Relaxed structures: MgCdS2

One point defect at a time was put into MgCdS2: Mg vacancy (site 1 of 3); Mg vacancy (site 2 of 3). The perfect cell has 48 atoms. Its lattice was held, and the atoms relaxed.

MgCdS2 (P3m1), relaxed in r2SCAN:
{"group": "P3m1", "cell": {"a": 4.094, "c": 19.872}, "sites": [["Cd", "1b", "1/3", "2/3", 0.3284], ["Cd", "1c", "2/3", "1/3", 0.5014], ["Cd", "1c", "2/3", "1/3", 0.8345], ["Mg", "1b", "1/3", "2/3", 0.0032], ["Mg", "1b", "1/3", "2/3", 0.6698], ["Mg", "1c", "2/3", "1/3", 0.1634], ["S", "1b", "1/3", "2/3", 0.2], ["S", "1b", "1/3", "2/3", 0.5463], ["S", "1b", "1/3", "2/3", 0.8796], ["S", "1c", "2/3", "1/3", 0.04], ["S", "1c", "2/3", "1/3", 0.3732], ["S", "1c", "2/3", "1/3", 0.7062]]}

A neutral Mg vacancy (site 1 of 3) in MgCdS2 (P3m1), 48-atom cell, spin-polarized, relaxed in r2SCAN:
{"group": "P3m1", "cell": {"a": 8.189, "c": 19.872}, "sites": [["Cd", "1a", 0, 0, 0.17], ["Cd", "1a", 0, 0, 0.4951], ["Cd", "1b", "1/3", "2/3", 0.6738], ["Cd", "3d", 0.0005, 0.5003, 0.4986], ["Cd", "3d", 0.0166, 0.5083, 0.1647], ["Cd", "3d", 0.3314, 0.1657, 0.6692], ["Mg", "1a", 0, 0, 0.8356], ["Mg", "1b", "1/3", "2/3", 0.3311], ["Mg", "3d", 0.3223, 0.1612, 0.0048], ["Mg", "3d", 0.3357, 0.1678, 0.3296], ["Mg", "3d", 0.5026, 0.0052, 0.8342], ["S", "1a", 0, 0, 0.2974], ["S", "1a", 0, 0, 0.6236], ["S", "1a", 0, 0, 0.96], ["S", "1b", "1/3", "2/3", 0.1092], ["S", "1b", "1/3", "2/3", 0.4543], ["S", "1b", "1/3", "2/3", 0.8033], ["S", "3d", 0.0021, 0.501, 0.6269], ["S", "3d", 0.0021, 0.501, 0.2935], ["S", "3d", 0.3307, 0.1654, 0.7973], ["S", "3d", 0.3332, 0.1666, 0.1258], ["S", "3d", 0.3356, 0.1678, 0.4534], ["S", "3d", 0.5239, 0.0477, 0.9572]]}

A neutral Mg vacancy (site 1 of 3) in MgCdS2 (P3m1), 48-atom cell, spin-polarized, relaxed in PBEsol:
{"group": "P3m1", "cell": {"a": 8.152, "c": 19.712}, "sites": [["Cd", "1a", 0, 0, 0.1686], ["Cd", "1a", 0, 0, 0.4963], ["Cd", "1b", "1/3", "2/3", 0.6728], ["Cd", "3d", 0.0136, 0.5068, 0.1639], ["Cd", "3d", 0.3321, 0.166, 0.6701], ["Cd", "3d", 0.5001, 0.0001, 0.4988], ["Mg", "1a", 0, 0, 0.8357], ["Mg", "1b", "1/3", "2/3", 0.3308], ["Mg", "3d", 0.3262, 0.1631, 0.0023], ["Mg", "3d", 0.3353, 0.1676, 0.329], ["Mg", "3d", 0.5013, 0.0027, 0.8359], ["S", "1a", 0, 0, 0.2963], ["S", "1a", 0, 0, 0.6245], ["S", "1a", 0, 0, 0.9603], ["S", "1b", "1/3", "2/3", 0.1105], ["S", "1b", "1/3", "2/3", 0.4551], ["S", "1b", "1/3", "2/3", 0.8008], ["S", "3d", 0.0011, 0.5005, 0.6266], ["S", "3d", 0.0022, 0.5011, 0.2927], ["S", "3d", 0.3319, 0.166, 0.7976], ["S", "3d", 0.3332, 0.1666, 0.1257], ["S", "3d", 0.3349, 0.1675, 0.4539], ["S", "3d", 0.5149, 0.0298, 0.9594]]}

A neutral Mg vacancy (site 2 of 3) in MgCdS2 (P3m1), 48-atom cell, relaxed in r2SCAN:
{"group": "P3m1", "cell": {"a": 8.189, "c": 19.872}, "sites": [["Cd", "1a", 0, 0, 0.6724], ["Cd", "1c", "2/3", "1/3", 0.1661], ["Cd", "1c", "2/3", "1/3", 0.4991], ["Cd", "3d", 0.0015, 0.5008, 0.6708], ["Cd", "3d", 0.159, 0.3181, 0.4968], ["Cd", "3d", 0.1666, 0.3333, 0.1684], ["Mg", "1a", 0, 0, 0.9965], ["Mg", "1c", "2/3", "1/3", 0.8357], ["Mg", "3d", 0.1669, 0.3338, 0.8365], ["Mg", "3d", 0.5003, 0.0005, 0.9966], ["Mg", "3d", 0.5016, 0.0033, 0.3326], ["S", "1a", 0, 0, 0.1206], ["S", "1a", 0, 0, 0.4433], ["S", "1a", 0, 0, 0.8004], ["S", "1c", "2/3", "1/3", 0.2943], ["S", "1c", "2/3", "1/3", 0.6275], ["S", "1c", "2/3", "1/3", 0.9591], ["S", "3d", 0.0001, 0.5, 0.1201], ["S", "3d", 0.0005, 0.5002, 0.7994], ["S", "3d", 0.0014, 0.5007, 0.4566], ["S", "3d", 0.1659, 0.3319, 0.6259], ["S", "3d", 0.1667, 0.3334, 0.9599], ["S", "3d", 0.1753, 0.3506, 0.2932]]}

A neutral Mg vacancy (site 2 of 3) in MgCdS2 (P3m1), 48-atom cell, relaxed in PBEsol:
{"group": "P3m1", "cell": {"a": 8.152, "c": 19.712}, "sites": [["Cd", "1a", 0, 0, 0.6716], ["Cd", "1c", "2/3", "1/3", 0.1665], ["Cd", "1c", "2/3", "1/3", 0.4985], ["Cd", "3d", 0.0015, 0.5007, 0.6697], ["Cd", "3d", 0.1585, 0.317, 0.4964], ["Cd", "3d", 0.1663, 0.3327, 0.1696], ["Mg", "1a", 0, 0, 0.9968], ["Mg", "1c", "2/3", "1/3", 0.8349], ["Mg", "3d", 0.167, 0.334, 0.8357], ["Mg", "3d", 0.5002, 0.0004, 0.9972], ["Mg", "3d", 0.501, 0.002, 0.3322], ["S", "1a", 0, 0, 0.1218], ["S", "1a", 0, 0, 0.4419], ["S", "1a", 0, 0, 0.7994], ["S", "1c", "2/3", "1/3", 0.2944], ["S", "1c", "2/3", "1/3", 0.627], ["S", "1c", "2/3", "1/3", 0.9592], ["S", "3d", 0.0004, 0.5002, 0.7981], ["S", "3d", 0.0006, 0.5003, 0.1217], ["S", "3d", 0.0018, 0.5009, 0.4574], ["S", "3d", 0.1658, 0.3316, 0.6255], ["S", "3d", 0.1668, 0.3336, 0.9599], ["S", "3d", 0.1719, 0.3438, 0.2944]]}
